Relaxed structures: Ru2Al3

The amount of As in Ru2Al3 was varied, by putting it in place of one Al atom (next to 6 Al and 8 Ru) in cells of 45, 25 and 10 atoms. In each cell the atoms and the lattice relaxed.

Ru2Al3 (I4/mmm), relaxed in WC (GPAW):
{"group": "I4/mmm", "cell": {"a": 3.082, "c": 14.299}, "sites": [["Al", "2a", 0, 0, 0], ["Al", "4e", 0, 0, 0.1939], ["Ru", "4e", 0, 0, 0.3944]]}

Ru2Al3 (I4/mmm), relaxed in r2SCAN+SOC (our DFT code):
{"group": "I4/mmm", "cell": {"a": 3.076, "c": 14.294}, "sites": [["Al", "2a", 0, 0, 0], ["Al", "4e", 0, 0, 0.194], ["Ru", "4e", 0, 0, 0.3944]]}

As substituting for Al (next to 6 Al and 8 Ru) in Ru2Al3 (I4/mmm), 3.7% As, relaxed in r2SCAN (our DFT code):
{"group": "I4/mmm", "cell": {"a": 9.222, "c": 14.308}, "sites": [["Al", "4e", 0, 0, 0.1989], ["Al", "8h", 0.1666, 0.1666, 0.5], ["Al", "8i", 0, 0.3412, 0], ["Al", "16m", 0.1677, 0.1677, 0.3072], ["Al", "16n", 0, 0.3327, 0.1941], ["As", "2a", 0, 0, 0], ["Ru", "4e", 0, 0, 0.3938], ["Ru", "16m", 0.1639, 0.1639, 0.104], ["Ru", "16n", 0, 0.333, 0.3937]]}

As substituting for Al (next to 6 Al and 8 Ru) in Ru2Al3 (I4/mmm), 3.7% As, relaxed in PBEsol (our DFT code):
{"group": "I4/mmm", "cell": {"a": 9.21, "c": 14.281}, "sites": [["Al", "4e", 0, 0, 0.1988], ["Al", "8h", 0.1668, 0.1668, 0.5], ["Al", "8i", 0, 0.3406, 0], ["Al", "16m", 0.1678, 0.1678, 0.3074], ["Al", "16n", 0, 0.3327, 0.194], ["As", "2a", 0, 0, 0], ["Ru", "4e", 0, 0, 0.394], ["Ru", "16m", 0.1638, 0.1638, 0.1037], ["Ru", "16n", 0, 0.333, 0.3939]]}

As substituting for Al (next to 6 Al and 8 Ru) in Ru2Al3 (I4/mmm), 3.7% As, relaxed in r2SCAN+SOC (our DFT code):
{"group": "I4/mmm", "cell": {"a": 9.222, "c": 14.308}, "sites": [["Al", "4e", 0, 0, 0.1989], ["Al", "8h", 0.1666, 0.1666, 0.5], ["Al", "8i", 0, 0.3412, 0], ["Al", "16m", 0.1677, 0.1677, 0.3071], ["Al", "16n", 0, 0.3327, 0.1941], ["As", "2a", 0, 0, 0], ["Ru", "4e", 0, 0, 0.3938], ["Ru", "16m", 0.1639, 0.1639, 0.104], ["Ru", "16n", 0, 0.333, 0.3937]]}

As substituting for Al (next to 6 Al and 8 Ru) in Ru2Al3 (I4/mmm), 3.7% As, relaxed in HISS (our DFT code):
{"group": "I4/mmm", "cell": {"a": 9.139, "c": 14.275}, "sites": [["Al", "4e", 0, 0, 0.1979], ["Al", "8h", 0.1663, 0.1663, 0.5], ["Al", "8i", 0, 0.3411, 0], ["Al", "16m", 0.1678, 0.1678, 0.3083], ["Al", "16n", 0, 0.3327, 0.1932], ["As", "2a", 0, 0, 0], ["Ru", "4e", 0, 0, 0.3937], ["Ru", "16m", 0.1636, 0.1636, 0.1038], ["Ru", "16n", 0, 0.3333, 0.3939]]}

As substituting for Al (next to 6 Al and 8 Ru) in Ru2Al3 (I4/mmm), 3.7% As, relaxed in HSE06 (our DFT code):
{"group": "I4/mmm", "cell": {"a": 9.181, "c": 14.309}, "sites": [["Al", "4e", 0, 0, 0.1982], ["Al", "8h", 0.1664, 0.1664, 0.5], ["Al", "8i", 0, 0.341, 0], ["Al", "16m", 0.1678, 0.1678, 0.3082], ["Al", "16n", 0, 0.3327, 0.1933], ["As", "2a", 0, 0, 0], ["Ru", "4e", 0, 0, 0.3936], ["Ru", "16m", 0.1637, 0.1637, 0.1039], ["Ru", "16n", 0, 0.3332, 0.3937]]}

As substituting for Al (next to 6 Al and 8 Ru) in Ru2Al3 (I4/mmm), 6.67% As, relaxed in r2SCAN (our DFT code):
{"group": "I4/m", "cell": {"a": 6.865, "c": 14.346}, "sites": [["Al", "4e", 0, 0, 0.1994], ["Al", "8h", 0.089, 0.2957, 0.5], ["Al", "16i", 0.1, 0.3021, 0.3071], ["As", "2a", 0, 0, 0], ["Ru", "4e", 0, 0, 0.3934], ["Ru", "16i", 0.0984, 0.2947, 0.1041]]}

As substituting for Al (next to 6 Al and 8 Ru) in Ru2Al3 (I4/mmm), 6.67% As, relaxed in PBEsol (our DFT code):
{"group": "I4/m", "cell": {"a": 6.855, "c": 14.327}, "sites": [["Al", "4e", 0, 0, 0.1993], ["Al", "8h", 0.0896, 0.2961, 0.5], ["Al", "16i", 0.1001, 0.3022, 0.3072], ["As", "2a", 0, 0, 0], ["Ru", "4e", 0, 0, 0.3937], ["Ru", "16i", 0.0984, 0.2946, 0.1037]]}

As substituting for Al (next to 6 Al and 8 Ru) in Ru2Al3 (I4/mmm), 6.67% As, relaxed in r2SCAN+SOC (our DFT code):
{"group": "I4/m", "cell": {"a": 6.866, "c": 14.345}, "sites": [["Al", "4e", 0, 0, 0.1994], ["Al", "8h", 0.089, 0.2957, 0.5], ["Al", "16i", 0.1001, 0.3021, 0.307], ["As", "2a", 0, 0, 0], ["Ru", "4e", 0, 0, 0.3934], ["Ru", "16i", 0.0984, 0.2947, 0.1041]]}

As substituting for Al (next to 6 Al and 8 Ru) in Ru2Al3 (I4/mmm), 6.67% As, relaxed in HISS (our DFT code):
{"group": "I4/m", "cell": {"a": 6.803, "c": 14.296}, "sites": [["Al", "4e", 0, 0, 0.1984], ["Al", "8h", 0.0892, 0.2957, 0.5], ["Al", "16i", 0.0995, 0.3015, 0.3081], ["As", "2a", 0, 0, 0], ["Ru", "4e", 0, 0, 0.3939], ["Ru", "16i", 0.098, 0.2944, 0.1041]]}

As substituting for Al (next to 6 Al and 8 Ru) in Ru2Al3 (I4/mmm), 6.67% As, relaxed in HSE06 (our DFT code):
{"group": "I4/m", "cell": {"a": 6.835, "c": 14.338}, "sites": [["Al", "4e", 0, 0, 0.1987], ["Al", "8h", 0.0891, 0.2958, 0.5], ["Al", "16i", 0.0997, 0.3017, 0.308], ["As", "2a", 0, 0, 0], ["Ru", "4e", 0, 0, 0.3937], ["Ru", "16i", 0.0981, 0.2944, 0.1041]]}

As substituting for Al (next to 6 Al and 8 Ru) in Ru2Al3 (I4/mmm), 16.7% As, relaxed in r2SCAN (our DFT code):
10
Lattice="-3.0754 3.0754 0 3.0786 3.0786 0 -1.5393 -1.5393 -7.1856" pbc="T T T"
Ru 0 0 -5.686
Ru 0.002 3.077 -5.689
Al -1.538 1.538 -4.397
Al 1.539 1.539 -4.36
Al 0 0 -2.825
Al 0.002 3.077 -2.789
Ru -1.538 1.538 -1.496
Ru 1.539 1.539 -1.5
As 0 0 0
Al 0.002 3.077 0

As substituting for Al (next to 6 Al and 8 Ru) in Ru2Al3 (I4/mmm), 16.7% As, relaxed in PBEsol (our DFT code):
10
Lattice="-3.0702 3.0702 0 3.0735 3.0735 0 -1.5367 -1.5367 -7.175" pbc="T T T"
Ru 0 0 -5.682
Ru 0.002 3.072 -5.686
Al -1.535 1.535 -4.393
Al 1.537 1.537 -4.356
Al 0 0 -2.819
Al 0.002 3.072 -2.782
Ru -1.535 1.535 -1.489
Ru 1.537 1.537 -1.493
As 0 0 0
Al 0.002 3.072 0

As substituting for Al (next to 6 Al and 8 Ru) in Ru2Al3 (I4/mmm), 16.7% As, relaxed in WC (GPAW):
10
Lattice="-3.0826 3.0826 0 3.0867 3.0867 0 -1.5434 -1.5434 -7.1846" pbc="T T T"
Ru 0 0 -5.686
Ru 0.002 3.085 -5.691
Al -1.541 1.541 -4.397
Al 1.543 1.543 -4.359
Al 0 0 -2.825
Al 0.002 3.085 -2.788
Ru -1.541 1.541 -1.494
Ru 1.543 1.543 -1.498
As 0 0 0
Al 0.002 3.085 0

As substituting for Al (next to 6 Al and 8 Ru) in Ru2Al3 (I4/mmm), 16.7% As, relaxed in r2SCAN+SOC (our DFT code):
10
Lattice="-3.076 3.076 0 3.0793 3.0793 0 -1.5396 -1.5396 -7.1841" pbc="T T T"
Ru 0 0 -5.685
Ru 0.002 3.078 -5.688
Al -1.538 1.538 -4.396
Al 1.54 1.54 -4.359
Al 0 0 -2.825
Al 0.002 3.078 -2.788
Ru -1.538 1.538 -1.496
Ru 1.54 1.54 -1.5
As 0 0 0
Al 0.002 3.078 0

As substituting for Al (next to 6 Al and 8 Ru) in Ru2Al3 (I4/mmm), 16.7% As, relaxed in HISS (our DFT code):
10
Lattice="-3.0439 3.0439 0 3.0449 3.0449 0 -1.5224 -1.5224 -7.1498" pbc="T T T"
Ru 0 0 -5.665
Ru 0 3.044 -5.667
Al -1.522 1.522 -4.386
Al 1.522 1.522 -4.355
Al 0 0 -2.794
Al 0 3.044 -2.764
Ru -1.522 1.522 -1.483
Ru 1.522 1.522 -1.485
As 0 0 0
Al 0 3.044 0

As substituting for Al (next to 6 Al and 8 Ru) in Ru2Al3 (I4/mmm), 16.7% As, relaxed in HSE06 (our DFT code):
10
Lattice="-3.0595 3.0595 0 3.0611 3.0611 0 -1.5306 -1.5306 -7.1743" pbc="T T T"
Ru 0 0 -5.681
Ru 0.001 3.06 -5.683
Al -1.53 1.53 -4.399
Al 1.531 1.531 -4.366
Al 0 0 -2.808
Al 0.001 3.06 -2.775
Ru -1.53 1.53 -1.491
Ru 1.531 1.531 -1.493
As 0 0 0
Al 0.001 3.06 0
